Relaxed structures: KRb2Ag3O6

The K and Rb atoms of KRb2Ag3O6 were arranged in different patterns on the sites that they share. All patterns used one cell of 24 atoms with 6 of these sites, and the atoms and the lattice relaxed.

KRb2Ag3O6 (P2/m), relaxed in HSE06 (VASP):
{"group": "P2/m", "cell": {"a": 4.865, "b": 5.999, "c": 7.108, "beta": 96.1}, "sites": [["Ag", "1f", 0, 0.5, 0.5], ["Ag", "2n", 0.3302, 0.5, 0.1645], ["K", "1a", 0, 0, 0], ["O", "2j", 0.5, 0.28, 0], ["O", "4o", 0.1606, 0.2812, 0.3294], ["Rb", "2m", 0.3332, 0, 0.6707]]}

KRb2Ag3O6 (C2/m), C2/m order with 67% unlike pairs, relaxed in PBEsol (VASP):
{"group": "C2/m", "cell": {"a": 9.598, "b": 11.8, "c": 8.044, "beta": 119.03}, "sites": [["Ag", "4g", 0, 0.2496, 0], ["Ag", "8j", 0.1665, 0.2497, 0.6678], ["K", "4i", 0.0831, 0.5, 0.8353], ["O", "4h", 0, 0.1384, 0.5], ["O", "4h", 0, 0.3617, 0.5], ["O", "8j", 0.1655, 0.3622, 0.164], ["O", "8j", 0.1687, 0.1381, 0.1653], ["Rb", "4i", 0.0854, 0, 0.8355], ["Rb", "4i", 0.2465, 0.5, 0.498]]}

KRb2Ag3O6 (C2/m), C2/m order with 67% unlike pairs, relaxed in r2SCAN (VASP):
{"group": "C2/m", "cell": {"a": 9.584, "b": 11.947, "c": 8.027, "beta": 118.63}, "sites": [["Ag", "4g", 0, 0.2495, 0], ["Ag", "8j", 0.1665, 0.2496, 0.6678], ["K", "4i", 0.0832, 0.5, 0.8357], ["O", "4h", 0, 0.1391, 0.5], ["O", "4h", 0, 0.361, 0.5], ["O", "8j", 0.1652, 0.3616, 0.1638], ["O", "8j", 0.169, 0.1388, 0.1652], ["Rb", "4i", 0.0854, 0, 0.8356], ["Rb", "4i", 0.246, 0.5, 0.4976]]}

KRb2Ag3O6 (C2/m), C2/m order with 33% unlike pairs, relaxed in HSE06 (VASP):
{"group": "C2/m", "cell": {"a": 9.719, "b": 11.987, "c": 8.189, "beta": 120.11}, "sites": [["Ag", "4e", 0.25, 0.25, 0], ["Ag", "8j", 0.0836, 0.2501, 0.3321], ["K", "4i", 0.1638, 0, 0.164], ["O", "8j", 0.0808, 0.1401, 0.8384], ["O", "8j", 0.0846, 0.3596, 0.8327], ["O", "8j", 0.2495, 0.3594, 0.503], ["Rb", "2c", 0, 0, 0.5], ["Rb", "2d", 0, 0.5, 0.5], ["Rb", "4i", 0.1675, 0.5, 0.165]]}

KRb2Ag3O6 (C2/m), C2/m order with 33% unlike pairs, relaxed in PBEsol (VASP):
{"group": "C2/m", "cell": {"a": 9.597, "b": 11.79, "c": 8.046, "beta": 118.99}, "sites": [["Ag", "4e", 0.25, 0.25, 0], ["Ag", "8j", 0.0835, 0.2502, 0.3322], ["K", "4i", 0.1643, 0, 0.1642], ["O", "8j", 0.0809, 0.1378, 0.8383], ["O", "8j", 0.0848, 0.3619, 0.8325], ["O", "8j", 0.2495, 0.3617, 0.5033], ["Rb", "2c", 0, 0, 0.5], ["Rb", "2d", 0, 0.5, 0.5], ["Rb", "4i", 0.1674, 0.5, 0.1656]]}

KRb2Ag3O6 (C2/m), C2/m order with 33% unlike pairs, relaxed in r2SCAN (VASP):
{"group": "C2/m", "cell": {"a": 9.59, "b": 11.936, "c": 8.026, "beta": 118.62}, "sites": [["Ag", "4e", 0.25, 0.25, 0], ["Ag", "8j", 0.0835, 0.2502, 0.3321], ["K", "4i", 0.1641, 0, 0.164], ["O", "8j", 0.0806, 0.1384, 0.8388], ["O", "8j", 0.085, 0.3613, 0.8324], ["O", "8j", 0.2495, 0.361, 0.5036], ["Rb", "2c", 0, 0, 0.5], ["Rb", "2d", 0, 0.5, 0.5], ["Rb", "4i", 0.1674, 0.5, 0.1657]]}
